Computed properties of HfZrPb (P4/nmm)

This crystal was derived from HfZrSn (P4/nmm) by replacing Sn by Pb.

How was it computed?
r2SCAN: meta-GGA DFT (our DFT code), gave the structure
HSE06: hybrid DFT (our DFT code), relaxed for itself
PBEsol: plane-wave DFT (our DFT code), relaxed for itself
MACE-MPA-0: machine-learned potential, relaxed for itself

Computing times, on virtual CPUs of a shared Intel Xeon server
Method | k-points | One run
r2SCAN (our DFT code) | 10×10×5 | 4.1 min on 1 CPU
r2SCAN (VASP) | 10×10×5 | not given
PBEsol (our DFT code) | 10×10×5 | 2.2 min on 1 CPU
r2SCAN+SOC (our DFT code) | 10×10×5 | 5.1 min on 2 CPUs
HSE06 (our DFT code) | 8×8×4 | 1.8 min on 6 CPUs
HSEsol (our DFT code) | 8×8×4 | 3 min on 6 CPUs
MACE-MPA-0 | n/a | 1.3 s on 1 CPU
One run is the wall time to compute the 6-atom cell from scratch, at fixed geometry with those k-points, plus any analysis of its bands, orbitals and charges, which differs between methods.

HSE06 tends to make a metal's bands too wide and its moments too large, so a GGA is often nearer to measurement. The density of states is a broadened average over interpolated bands, and can be 20% or more from the value at the Fermi level itself.

Where are the atoms?
The crystal is tetragonal (P4/nmm). Its primitive cell in POSCAR format:
HfZrPb
1.0
4.1923 0 0
0 4.1923 0
0 0 8.0097
Zr Pb Hf
2 2 2
Direct
0.5 0 0.3459
0 0.5 0.6541
0.5 0 0.7199
0 0.5 0.2801
0 0 0
0.5 0.5 0

What does the calculation predict?
Property | r2SCAN | HSE06 | PBEsol | MACE-MPA-0
Formation energy (eV/atom) | −0.231 | −0.212 | −0.187 | −0.117
Volume per atom (Å³) | 23.46 | 23.47 | 22.77 | 23.88
Bulk modulus (GPa) | n/a | n/a | 107 | 100
Density of states at E_F (states/eV per atom) | 0.69 | 0.60 | 0.70 | n/a
Highest phonon at Γ (cm⁻¹) | 182 | n/a | 183 | 150

It has no band gap in r2SCAN, and the states at the Fermi level are mainly Hf d and Zr d. It has none in HSE06 or HSEsol either.

What is known of its stability?
At 0 K, r2SCAN finds no imaginary vibration at the zone centre.